Relaxed structures: CdI3

One point defect at a time was put into CdI3: I vacancy (site 1 of 4); Ar interstitial. The perfect cell has 32 atoms. Its lattice was held, and the atoms relaxed.

A neutral I vacancy (site 1 of 4) in CdI3 (C2), 32-atom cell, spin-polarized, relaxed in r2SCAN:
{"group": "C2", "cell": {"a": 18.802, "b": 13.833, "c": 13.123, "beta": 120.55}, "sites": [["Cd", "4c", 0.0409, 0.0076, 0.1916], ["Cd", "4c", 0.0438, 0.4918, 0.1884], ["Cd", "4c", 0.0522, 0.252, 0.6889], ["Cd", "4c", 0.0821, 0.7125, 0.7856], ["I", "2a", 0, 0.1323, 0], ["I", "2a", 0, 0.6244, 0], ["I", "2b", 0, 0.3833, 0.5], ["I", "4c", 0.0754, 0.636, 0.3576], ["I", "4c", 0.0864, 0.13, 0.3853], ["I", "4c", 0.0954, 0.3743, 0.8852], ["I", "4c", 0.1043, 0.8998, 0.8729], ["I", "4c", 0.1708, 0.8826, 0.2366], ["I", "4c", 0.1796, 0.6347, 0.7012], ["I", "4c", 0.181, 0.3773, 0.2462], ["I", "4c", 0.1914, 0.1415, 0.744], ["I", "4c", 0.24, 0.6348, 0.981], ["I", "4c", 0.2459, 0.8828, 0.495]]}

A neutral I vacancy (site 1 of 4) in CdI3 (C2), 32-atom cell, spin-polarized, relaxed in PBEsol:
{"group": "C2", "cell": {"a": 18.73, "b": 13.348, "c": 12.838, "beta": 120.87}, "sites": [["Cd", "4c", 0.0428, 0.0093, 0.1903], ["Cd", "4c", 0.0444, 0.4911, 0.1866], ["Cd", "4c", 0.05, 0.2515, 0.6872], ["Cd", "4c", 0.0798, 0.7119, 0.7876], ["I", "2a", 0, 0.1422, 0], ["I", "2a", 0, 0.6322, 0], ["I", "2b", 0, 0.39, 0.5], ["I", "4c", 0.078, 0.6361, 0.363], ["I", "4c", 0.0892, 0.1274, 0.3932], ["I", "4c", 0.0963, 0.3731, 0.8905], ["I", "4c", 0.1046, 0.9017, 0.8851], ["I", "4c", 0.1718, 0.8814, 0.2326], ["I", "4c", 0.1756, 0.637, 0.6966], ["I", "4c", 0.1795, 0.3726, 0.2415], ["I", "4c", 0.1879, 0.1376, 0.7394], ["I", "4c", 0.2392, 0.6343, 0.981], ["I", "4c", 0.2469, 0.8805, 0.4949]]}

A neutral Ar interstitial in CdI3 (C2), 32-atom cell, relaxed in r2SCAN:
33
Lattice="5.0963 6.9166 -7.8995 5.0963 -6.9166 -7.8995 -13.113 0 -0.5222" pbc="T T T"
Cd -0.83 0.124 -15.202
I -1.361 1.928 -13.096
I 1.429 1.54 -12.227
I 7.315 -2.245 -11.861
I 4.185 0.846 -11.556
I -3.163 -1.711 -11.143
Ar 4.044 4.277 -10.48
I 1.147 -1.866 -9.868
I -5.749 1.869 -9.792
I -5.577 -5.251 -9.615
I 0.679 5.428 -9.172
Cd 3.295 -0.249 -9.109
Cd -3.624 3.539 -9.007
Cd -3.622 -3.354 -8.895
I -1.587 1.585 -8.677
I -7.902 -1.841 -8.336
I -1.475 -5.025 -8.169
Cd -5.964 0.084 -7.615
Cd 0.52 3.088 -7.637
I -8.143 5.335 -7.595
Cd 0.622 -3.282 -7.486
I 2.948 1.797 -7.206
I -3.912 -1.618 -6.71
I -3.913 5.139 -6.711
I 2.445 -4.986 -6.192
I 0.068 -1.139 -5.725
I -6.529 1.725 -5.385
I -0.37 4.072 -5.139
I 2.521 -1.404 -4.142
I -3.918 1.496 -4.017
I -8.054 -1.596 -3.188
I -1.385 1.366 -2.551
Cd -2.222 -0.055 -0.25

A neutral Ar interstitial in CdI3 (C2), 32-atom cell, relaxed in PBEsol:
33
Lattice="5.0564 6.6739 -7.8828 5.0564 -6.6739 -7.8828 -12.8319 0 -0.4059" pbc="T T T"
Cd -0.707 0.118 -15.069
I -1.257 1.942 -13.019
I 1.499 1.486 -12.175
I 7.265 -2.236 -11.848
I 4.23 0.749 -11.531
I -2.976 -1.663 -11.017
Ar 4.089 4.161 -10.467
I 1.088 -1.769 -9.801
I -5.595 1.833 -9.696
I -5.423 -5.089 -9.516
Cd 3.319 -0.29 -9.106
I 0.728 5.246 -9.145
Cd -3.443 3.414 -8.898
Cd -3.466 -3.248 -8.763
I -1.462 1.43 -8.716
I -7.644 -1.896 -8.233
I -1.379 -4.927 -7.999
Cd 0.597 2.918 -7.636
Cd -5.796 0.078 -7.535
Cd 0.641 -3.11 -7.391
I -7.939 5.078 -7.407
I 3.031 1.708 -7.184
I -3.705 -1.512 -6.606
I -3.73 4.95 -6.593
I 2.481 -4.751 -6.092
I 0.117 -0.964 -5.676
I -6.425 1.67 -5.323
I -0.346 3.82 -5.159
I 2.563 -1.27 -4.126
I -3.857 1.47 -3.928
I -7.775 -1.471 -3.037
I -1.352 1.417 -2.451
Cd -2.183 -0.011 -0.184
